Computed properties of NbW3Mo3 (R3m)

The starting structure is that of W (Im-3m), with 3/7 of the W replaced by Mo and 1/7 of the W replaced by Nb in one ordered arrangement.

Method
We optimised the atoms and lattice with plane-wave PBEsol in Quantum ESPRESSO, keeping the symmetry. For comparison we relaxed it with the machine-learned potential PET-MAD-S 1.6.

Computing times, on virtual CPUs of a shared server
Method | k-points | One run
PBEsol (Quantum ESPRESSO) | 9×9×9 | 4.5 min on 8 CPUs
r2SCAN (VASP) | 9×9×9 | not given
PET-MAD-S 1.6 | n/a | under 1 s on 1 CPU
One run is the wall time to compute the 7-atom cell from scratch, at fixed geometry with those k-points, plus any analysis of its bands, orbitals and charges, which differs between methods.

The density of states is a broadened average over interpolated bands, and can be 20% or more from the value at the Fermi level itself.

Properties
Property | PBEsol | PET-MAD-S 1.6
Formation energy (eV/atom) | −0.057 | −0.035
Volume per atom (Å³) | 15.77 | 16.13
Bulk modulus (GPa) | n/a | 193
Density of states at E_F (states/eV per atom) | 0.44 | n/a

It has no band gap in PBEsol, and the states at the Fermi level are mainly Mo d and W d.

Stability
At 0 K, PET-MAD-S 1.6 finds no imaginary vibration in a supercell of 56 atoms.

Structure
{"space_group": "R3m (No. 160, hexagonal axes)", "abc_angstrom": [4.467, 4.467, 19.16], "angles": [90, 90, 120], "sites": [["Nb", "3a", 0, 0, 0.7144], ["Mo", "3a", 0, 0, 0.9991], ["Mo", "3a", 0, 0, 0.4294], ["Mo", "3a", 0, 0, 0.2856], ["W", "3a", 0, 0, 0.8582], ["W", "3a", 0, 0, 0.5705], ["W", "3a", 0, 0, 0.143]]}